Relaxed structures: FePd6Au5

Films of FePd6Au5 with (010) faces were cut to different thicknesses. Each has the bulk's composition, and bare surfaces. Indices refer to the conventional cell of the ordered crystal (Cmmm). On the tetragonal axes of the simpler crystal in which Fe and Au aren't told apart, (010) is of the type {110}. The in-plane lattice was held at the bulk's, and all atoms relaxed.

FePd6Au5 (Cmmm), spin-polarized, relaxed in r2SCAN:
{"group": "Cmmm", "cell": {"a": 4.076, "b": 12.184, "c": 7.643}, "sites": [["Au", "2d", 0, 0, 0.5], ["Au", "4i", 0, 0.3339, 0], ["Au", "4j", 0, 0.3338, 0.5], ["Fe", "2a", 0, 0, 0], ["Pd", "4l", 0, 0.5, 0.2366], ["Pd", "8n", 0, 0.1626, 0.2437]]}

The (010) surface of FePd6Au5 (Cmmm), 6.0 Å film, spin-polarized, relaxed in PBEsol:
12
Lattice="7.7236 0 0 0 3.9946 0 0 0 16.9756" pbc="T T F"
Au 0 0 6.48
Au 3.862 0 6.527
Pd 1.851 1.997 6.606
Pd 5.873 1.997 6.606
Pd 1.841 0 8.488
Pd 5.882 0 8.488
Fe 0 1.997 8.488
Au 3.862 1.997 8.488
Au 3.862 0 10.448
Pd 1.851 1.997 10.37
Pd 5.873 1.997 10.37
Au 0 0 10.495

The (010) surface of FePd6Au5 (Cmmm), 6.0 Å film, spin-polarized, relaxed in r2SCAN:
12
Lattice="7.6399 0 0 0 4.0774 0 0 0 16.9756" pbc="T T F"
Au 0 0 6.388
Au 3.82 0 6.526
Pd 1.813 2.039 6.577
Pd 5.826 2.039 6.577
Pd 1.772 0 8.488
Pd 5.868 0 8.488
Fe 0 2.039 8.488
Au 3.82 2.039 8.488
Au 3.82 0 10.45
Pd 1.813 2.039 10.398
Pd 5.826 2.039 10.398
Au 0 0 10.588

The (010) surface of FePd6Au5 (Cmmm), 11.9 Å film, spin-polarized, relaxed in PBEsol:
24
Lattice="7.7236 0 0 0 3.9946 0 0 0 22.9485" pbc="T T F"
Au 0 0 6.467
Au 3.862 0 6.532
Pd 1.87 1.997 6.598
Pd 5.854 1.997 6.598
Fe 0 1.997 8.443
Pd 1.839 0 8.476
Pd 5.884 0 8.476
Au 3.862 1.997 8.503
Au 0 0 10.45
Pd 1.88 1.997 10.446
Pd 5.844 1.997 10.446
Au 3.862 0 10.48
Pd 1.88 0 12.503
Pd 5.844 0 12.503
Au 0 1.997 12.499
Au 3.862 1.997 12.469
Au 3.862 0 14.446
Fe 0 0 14.506
Pd 1.839 1.997 14.472
Pd 5.884 1.997 14.472
Pd 1.87 0 16.351
Pd 5.854 0 16.351
Au 3.862 1.997 16.417
Au 0 1.997 16.481

The (010) surface of FePd6Au5 (Cmmm), 11.9 Å film, spin-polarized, relaxed in r2SCAN:
24
Lattice="7.6399 0 0 0 4.0774 0 0 0 22.9485" pbc="T T F"
Au 0 0 6.327
Au 3.82 0 6.455
Pd 1.833 2.039 6.512
Pd 5.807 2.039 6.512
Pd 1.792 0 8.412
Pd 5.848 0 8.412
Fe 0 2.039 8.39
Au 3.82 2.039 8.445
Au 0 0 10.45
Pd 1.859 2.039 10.414
Pd 5.781 2.039 10.414
Au 3.82 0 10.454
Pd 1.859 0 12.535
Pd 5.781 0 12.535
Au 0 2.039 12.499
Au 3.82 2.039 12.495
Au 3.82 0 14.504
Pd 1.792 2.039 14.536
Pd 5.848 2.039 14.536
Fe 0 0 14.559
Pd 1.833 0 16.436
Pd 5.807 0 16.436
Au 3.82 2.039 16.494
Au 0 2.039 16.621

The (010) surface of FePd6Au5 (Cmmm), 17.9 Å film, spin-polarized, relaxed in PBEsol:
36
Lattice="7.7236 0 0 0 3.9946 0 0 0 28.9214" pbc="T T F"
Au 0 0 6.471
Au 3.862 0 6.526
Pd 1.868 1.997 6.598
Pd 5.856 1.997 6.598
Fe 0 1.997 8.44
Pd 1.842 0 8.477
Pd 5.882 0 8.477
Au 3.862 1.997 8.5
Au 0 0 10.445
Pd 1.882 1.997 10.444
Pd 5.842 1.997 10.444
Au 3.862 0 10.481
Pd 1.882 0 12.504
Pd 5.842 0 12.504
Au 0 1.997 12.493
Au 3.862 1.997 12.475
Fe 0 0 14.461
Au 3.862 0 14.461
Pd 1.845 1.997 14.461
Pd 5.878 1.997 14.461
Pd 1.882 0 16.417
Pd 5.842 0 16.417
Au 0 1.997 16.429
Au 3.862 1.997 16.447
Au 3.862 0 18.44
Au 0 0 18.476
Pd 1.882 1.997 18.478
Pd 5.842 1.997 18.478
Pd 1.842 0 20.445
Pd 5.882 0 20.445
Au 3.862 1.997 20.421
Fe 0 1.997 20.482
Pd 1.868 1.997 22.324
Pd 5.856 1.997 22.324
Au 3.862 0 22.395
Au 0 0 22.45

The (010) surface of FePd6Au5 (Cmmm), 17.9 Å film, spin-polarized, relaxed in r2SCAN:
36
Lattice="7.6399 0 0 0 4.0774 0 0 0 28.9214" pbc="T T F"
Au 0 0 6.267
Au 3.82 0 6.39
Pd 1.834 2.039 6.449
Pd 5.806 2.039 6.449
Fe 0 2.039 8.325
Pd 1.791 0 8.351
Pd 5.848 0 8.351
Au 3.82 2.039 8.382
Au 0 0 10.387
Au 3.82 0 10.394
Pd 1.859 2.039 10.351
Pd 5.78 2.039 10.351
Au 0 2.039 12.434
Au 3.82 2.039 12.436
Pd 1.861 0 12.478
Pd 5.778 0 12.478
Fe 0 0 14.461
Au 3.82 0 14.461
Pd 1.806 2.039 14.461
Pd 5.834 2.039 14.461
Pd 1.861 0 16.444
Pd 5.778 0 16.444
Au 0 2.039 16.487
Au 3.82 2.039 16.485
Au 0 0 18.534
Au 3.82 0 18.528
Pd 1.859 2.039 18.571
Pd 5.78 2.039 18.571
Au 3.82 2.039 20.539
Pd 1.791 0 20.57
Pd 5.848 0 20.57
Fe 0 2.039 20.596
Au 3.82 0 22.531
Pd 1.834 2.039 22.473
Pd 5.806 2.039 22.473
Au 0 0 22.654
